Relaxed structures: SrCaTi2O6

In SrCaTi2O6, every Ti atom was replaced by Zr or Sn. Each began in the structure of SrCaTi2O6, and the atoms and the lattice relaxed within its symmetry.

SrCaZr2O6 (P4/mmm), held on the lattice of SrCaTi2O6, relaxed in PBE (GPAW):
{"group": "P4/mmm", "cell": {"a": 3.916, "c": 7.828}, "sites": [["Ca", "1b", 0, 0, 0.5], ["O", "1c", 0.5, 0.5, 0], ["O", "1d", 0.5, 0.5, 0.5], ["O", "4i", 0, 0.5, 0.2566], ["Sr", "1a", 0, 0, 0], ["Zr", "2h", 0.5, 0.5, 0.2519]]}
